Relaxed structures: CsLiCdTe2

Films of CsLiCdTe2 with (100) faces were cut to different thicknesses. Each has the bulk's composition, and bare surfaces. The in-plane lattice was held at the bulk's, and all atoms relaxed.

The (100) surface of CsLiCdTe2 (I-4m2), 4.6 Å film, relaxed in HSE06:
10
Lattice="15.8773 0 0 0 4.6668 0 0 0 15.296" pbc="T T F"
Te 2.822 2.333 5.029
Li 4.022 0 5.559
Cs 15.783 0 5.611
Te 13.031 2.333 6.799
Cd 4.035 2.333 7.473
Cd 11.974 0 7.823
Te 5.093 0 8.497
Cs 7.844 2.333 9.685
Li 11.961 2.333 9.737
Te 10.761 0 10.268

The (100) surface of CsLiCdTe2 (I-4m2), 4.6 Å film, relaxed in PBEsol:
10
Lattice="15.4488 0 0 0 4.592 0 0 0 15.296" pbc="T T F"
Te 2.773 2.296 5.026
Li 3.998 0 5.65
Cs 15.374 0 5.697
Te 12.598 2.296 6.686
Cd 3.879 2.296 7.499
Cd 11.603 0 7.797
Te 4.874 0 8.61
Cs 7.65 2.296 9.599
Li 11.722 2.296 9.646
Te 10.498 0 10.27

The (100) surface of CsLiCdTe2 (I-4m2), 4.6 Å film, relaxed in r2SCAN:
10
Lattice="15.8303 0 0 0 4.6661 0 0 0 15.296" pbc="T T F"
Te 2.831 2.333 5.002
Li 4.048 0 5.55
Cs 15.733 0 5.615
Te 12.96 2.333 6.782
Cd 4.005 2.333 7.464
Cd 11.92 0 7.832
Te 5.045 0 8.514
Cs 7.818 2.333 9.681
Li 11.963 2.333 9.746
Te 10.746 0 10.294

The (100) surface of CsLiCdTe2 (I-4m2), 6.9 Å film, relaxed in HSE06:
15
Lattice="15.8773 0 0 0 4.6668 0 0 0 17.5921" pbc="T T F"
Te 2.759 2.333 6.291
Te 13.363 2.333 6.306
Cs 7.541 2.333 6.544
Li 3.862 0 6.666
Cd 12.098 0 6.885
Cs 0.435 0 8.796
Te 5.807 0 8.796
Te 9.993 0 8.796
Cd 3.893 2.333 8.796
Li 11.764 2.333 8.796
Cd 12.098 0 10.707
Li 3.862 0 10.926
Cs 7.541 2.333 11.048
Te 2.759 2.333 11.301
Te 13.363 2.333 11.286

The (100) surface of CsLiCdTe2 (I-4m2), 6.9 Å film, relaxed in PBEsol:
15
Lattice="15.4488 0 0 0 4.592 0 0 0 17.5921" pbc="T T F"
Te 2.592 2.296 6.314
Te 13.08 2.296 6.323
Cs 7.378 2.296 6.577
Li 3.748 0 6.699
Cd 11.809 0 6.956
Cs 0.38 0 8.796
Te 5.663 0 8.796
Te 9.67 0 8.796
Cd 3.74 2.296 8.796
Li 11.474 2.296 8.796
Cd 11.809 0 10.636
Li 3.748 0 10.893
Cs 7.378 2.296 11.015
Te 2.592 2.296 11.278
Te 13.08 2.296 11.269

The (100) surface of CsLiCdTe2 (I-4m2), 6.9 Å film, relaxed in r2SCAN:
15
Lattice="15.8303 0 0 0 4.6661 0 0 0 17.5921" pbc="T T F"
Te 2.701 2.333 6.295
Te 13.365 2.333 6.308
Cs 7.544 2.333 6.542
Li 3.825 0 6.665
Cd 12.105 0 6.91
Cs 0.392 0 8.796
Te 5.774 0 8.796
Te 9.973 0 8.796
Cd 3.852 2.333 8.796
Li 11.742 2.333 8.796
Cd 12.105 0 10.682
Li 3.825 0 10.927
Cs 7.544 2.333 11.05
Te 2.701 2.333 11.297
Te 13.365 2.333 11.284

The (100) surface of CsLiCdTe2 (I-4m2), 9.2 Å film, relaxed in HSE06:
20
Lattice="15.8773 0 0 0 4.6668 0 0 0 19.8881" pbc="T T F"
Te 13.437 2.333 4.658
Cd 12.116 0 5.242
Cs 0.016 0 6.931
Li 11.827 2.333 7.204
Te 10.192 0 7.275
Te 3.044 2.333 7.658
Cs 7.185 2.333 7.745
Li 3.948 0 8.373
Te 13.664 2.333 9.378
Cd 11.896 0 9.563
Cd 3.957 2.333 10.326
Te 5.726 0 10.51
Li 11.886 2.333 11.515
Cs 15.124 0 12.143
Te 10.983 0 12.23
Te 2.254 2.333 12.613
Li 3.888 0 12.684
Cs 7.955 2.333 12.957
Cd 4.177 2.333 14.646
Te 5.499 0 15.23

The (100) surface of CsLiCdTe2 (I-4m2), 9.2 Å film, relaxed in PBEsol:
20
Lattice="15.4488 0 0 0 4.592 0 0 0 19.8881" pbc="T T F"
Te 13.122 2.296 4.672
Cd 11.797 0 5.296
Cs 15.445 0 6.957
Li 11.515 2.296 7.205
Te 9.867 0 7.289
Te 2.931 2.296 7.719
Cs 6.945 2.296 7.773
Li 3.834 0 8.478
Te 13.37 2.296 9.34
Cd 11.592 0 9.523
Cd 3.867 2.296 10.365
Te 5.646 0 10.548
Li 11.558 2.296 11.41
Cs 14.669 0 12.115
Te 10.656 0 12.169
Te 2.143 2.296 12.6
Li 3.791 0 12.684
Cs 7.72 2.296 12.931
Cd 4.072 2.296 14.592
Te 5.397 0 15.216

The (100) surface of CsLiCdTe2 (I-4m2), 9.2 Å film, relaxed in r2SCAN:
20
Lattice="15.8303 0 0 0 4.6661 0 0 0 19.8881" pbc="T T F"
Te 13.401 2.333 4.627
Cd 12.09 0 5.241
Cs 15.824 0 6.919
Li 11.799 2.333 7.192
Te 10.163 0 7.271
Te 3.01 2.333 7.683
Cs 7.159 2.333 7.734
Li 3.918 0 8.405
Te 13.652 2.333 9.365
Cd 11.881 0 9.551
Cd 3.966 2.333 10.337
Te 5.737 0 10.523
Li 11.833 2.333 11.484
Te 10.925 0 12.205
Cs 15.074 0 12.154
Te 2.248 2.333 12.617
Li 3.884 0 12.697
Cs 7.909 2.333 12.969
Cd 4.175 2.333 14.647
Te 5.486 0 15.261

The (100) surface of CsLiCdTe2 (I-4m2), 11.5 Å film, relaxed in HSE06:
25
Lattice="15.8773 0 0 0 4.6668 0 0 0 22.1841" pbc="T T F"
Te 13.417 2.333 6.196
Te 2.652 2.333 6.275
Li 3.823 0 6.601
Cs 7.722 2.333 6.711
Cd 12.165 0 6.838
Cs 0.261 0 8.316
Te 10.115 0 8.743
Cd 3.918 2.333 8.724
Te 5.695 0 8.788
Li 11.838 2.333 8.768
Li 3.95 0 11.092
Cd 11.839 0 11.092
Te 2.344 2.333 11.092
Cs 7.799 2.333 11.092
Te 13.445 2.333 11.092
Te 5.695 0 13.396
Te 10.115 0 13.442
Li 11.838 2.333 13.416
Cd 3.918 2.333 13.46
Cs 0.261 0 13.868
Cd 12.165 0 15.347
Cs 7.722 2.333 15.473
Li 3.823 0 15.583
Te 2.652 2.333 15.91
Te 13.417 2.333 15.988

The (100) surface of CsLiCdTe2 (I-4m2), 11.5 Å film, relaxed in PBEsol:
25
Lattice="15.4488 0 0 0 4.592 0 0 0 22.1841" pbc="T T F"
Te 13.116 2.296 6.248
Te 2.476 2.296 6.338
Li 3.703 0 6.663
Cs 7.551 2.296 6.774
Cd 11.851 0 6.922
Cs 0.218 0 8.445
Cd 3.78 2.296 8.747
Te 5.564 0 8.82
Te 9.814 0 8.811
Li 11.559 2.296 8.807
Li 3.826 0 11.092
Cd 11.574 0 11.092
Te 2.205 2.296 11.092
Cs 7.591 2.296 11.092
Te 13.203 2.296 11.092
Te 5.564 0 13.364
Te 9.814 0 13.374
Cd 3.78 2.296 13.437
Li 11.559 2.296 13.377
Cs 0.218 0 13.739
Cd 11.851 0 15.262
Cs 7.551 2.296 15.41
Li 3.703 0 15.521
Te 2.476 2.296 15.846
Te 13.116 2.296 15.936

The (100) surface of CsLiCdTe2 (I-4m2), 11.5 Å film, relaxed in r2SCAN:
25
Lattice="15.8303 0 0 0 4.6661 0 0 0 22.1841" pbc="T T F"
Te 13.391 2.333 6.19
Te 2.586 2.333 6.28
Li 3.781 0 6.591
Cs 7.731 2.333 6.7
Cd 12.144 0 6.852
Cs 0.228 0 8.391
Cd 3.889 2.333 8.711
Te 5.673 0 8.775
Te 10.099 0 8.767
Li 11.828 2.333 8.772
Li 3.938 0 11.092
Cd 11.849 0 11.092
Te 2.32 2.333 11.092
Cs 7.773 2.333 11.092
Te 13.47 2.333 11.092
Te 5.673 0 13.409
Te 10.099 0 13.417
Li 11.828 2.333 13.412
Cd 3.889 2.333 13.473
Cs 0.228 0 13.793
Cd 12.144 0 15.333
Cs 7.731 2.333 15.484
Li 3.781 0 15.594
Te 2.586 2.333 15.904
Te 13.391 2.333 15.994
